Relaxed structures: Yb2O2Se

In Yb2O2Se, a fraction x of the Se atoms was replaced by S. Every composition used one cell of 15 atoms with 3 of these sites, and the atoms and the lattice relaxed.

Yb2O2Se (P-3m1), relaxed in HSE06 (VASP):
{"group": "P-3m1", "cell": {"a": 3.732, "c": 6.669}, "sites": [["O", "2d", "1/3", "2/3", 0.6252], ["Se", "1a", 0, 0, 0], ["Yb", "2d", "1/3", "2/3", 0.2929]]}

Yb2O2Se (P-3m1), relaxed in PBEsol (VASP):
{"group": "P-3m1", "cell": {"a": 3.715, "c": 6.635}, "sites": [["O", "2d", "1/3", "2/3", 0.3742], ["Se", "1a", 0, 0, 0], ["Yb", "2d", "1/3", "2/3", 0.708]]}

Yb2O2Se (P-3m1), relaxed in r2SCAN (VASP):
{"group": "P-3m1", "cell": {"a": 3.738, "c": 6.676}, "sites": [["O", "2d", "1/3", "2/3", 0.3748], ["Se", "1a", 0, 0, 0], ["Yb", "2d", "1/3", "2/3", 0.7073]]}

Yb2O2Se (P-3m1), relaxed in LAK (VASP):
{"group": "P-3m1", "cell": {"a": 3.773, "c": 6.738}, "sites": [["O", "2d", "1/3", "2/3", 0.3752], ["Se", "1a", 0, 0, 0], ["Yb", "2d", "1/3", "2/3", 0.7069]]}

Yb6O6Se2S (P-31m), relaxed in PBEsol (VASP):
{"group": "P-31m", "cell": {"a": 6.414, "c": 6.565}, "sites": [["O", "6k", 0, 0.3335, 0.373], ["S", "1a", 0, 0, 0], ["Se", "2c", "1/3", "2/3", 0], ["Yb", "6k", 0, 0.3307, 0.7108]]}

Yb6O6Se2S (P-31m), relaxed in r2SCAN (VASP):
{"group": "P-31m", "cell": {"a": 6.452, "c": 6.609}, "sites": [["O", "6k", 0, 0.3332, 0.3736], ["S", "1a", 0, 0, 0], ["Se", "2c", "1/3", "2/3", 0], ["Yb", "6k", 0, 0.3308, 0.71]]}

Yb6O6Se2S (P-31m), relaxed in LAK (VASP):
{"group": "P-31m", "cell": {"a": 6.51, "c": 6.67}, "sites": [["O", "6k", 0, 0.3331, 0.3739], ["S", "1a", 0, 0, 0], ["Se", "2c", "1/3", "2/3", 0], ["Yb", "6k", 0, 0.3307, 0.7097]]}

Yb6O6SeS2 (P-31m), relaxed in PBEsol (VASP):
{"group": "P-31m", "cell": {"a": 6.391, "c": 6.495}, "sites": [["O", "6k", 0, 0.3331, 0.3718], ["S", "2c", "1/3", "2/3", 0], ["Se", "1a", 0, 0, 0], ["Yb", "6k", 0, 0.336, 0.7136]]}

Yb2O2S (P-3m1), relaxed in HSE06 (VASP):
{"group": "P-3m1", "cell": {"a": 3.691, "c": 6.462}, "sites": [["O", "2d", "1/3", "2/3", 0.629], ["S", "1a", 0, 0, 0], ["Yb", "2d", "1/3", "2/3", 0.2844]]}

Yb2O2S (P-3m1), relaxed in PBEsol (VASP):
{"group": "P-3m1", "cell": {"a": 3.676, "c": 6.422}, "sites": [["O", "2d", "1/3", "2/3", 0.6295], ["S", "1a", 0, 0, 0], ["Yb", "2d", "1/3", "2/3", 0.2833]]}

Yb2O2S (P-3m1), relaxed in r2SCAN (VASP):
{"group": "P-3m1", "cell": {"a": 3.696, "c": 6.472}, "sites": [["O", "2d", "1/3", "2/3", 0.629], ["S", "1a", 0, 0, 0], ["Yb", "2d", "1/3", "2/3", 0.2842]]}
